Triclinic In4NPAs2 from first principles

In4NPAs2 was modelled from In4NPAs2 (Pm; itself made from InP by substitution) by rearranging the P and As atoms into a pattern of space group P1.

We optimised the atoms and lattice with plane-wave PBE in VASP. For comparison we relaxed it with the machine-learned potential PET-OMat-S.

Computing times, on virtual CPUs of a shared server
Method | k-points | One run
PBE (VASP) | 4×4×4 | 4.4 min on 8 CPUs
SCAN (VASP) | 4×4×4 | 6.9 min on 16 CPUs
HSE06 (VASP) | 2×2×2 | 6.8 min on 16 CPUs
PET-OMat-S | n/a | under 1 s on 1 CPU
One run is the wall time to compute the 16-atom cell from scratch, at fixed geometry with those k-points, plus any analysis of its bands, orbitals and charges, which differs between methods.

The formation energy's elemental references include orthorhombic P.

The crystal is triclinic (P1). Its primitive cell in fractional coordinates:
a, b, c = 7.9, 7.898, 8.278 Å; α, β, γ = 105.26°, 104.71°, 117.29°
N 0.3955 0.2723 0.6669
N 0.8898 0.7756 0.6665
P 0.4894 0.8596 0.351
P 0.9707 0.3506 0.8177
As 0.9937 0.3611 0.3517
As 0.4688 0.8486 0.8206
As 0.3945 0.2673 0.1605
As 0.895 0.7634 0.1605
In 0.5637 0.1119 0.6683
In 0.0528 0.611 0.671
In 0.1548 0.1426 0.7952
In 0.6552 0.6375 0.7954
In 0.5906 0.0714 0.1704
In 0.0964 0.5729 0.1603
In 0.6919 0.6803 0.3718
In 0.1973 0.174 0.3723

Method | Formation energy (eV/atom) | Volume per atom (Å³) | Bulk modulus (GPa)
PBE | −0.044 | 24.89 | n/a
PET-OMat-S | −0.063 | 24.91 | 59

It has no band gap in PBE. The tight-binding model GFN1-xTB has no result, as it failed a test of convergence.

At 0 K, PET-OMat-S finds no imaginary vibration at the zone centre. In PBE another ordering, of space group Pm, lies 5 meV/atom lower.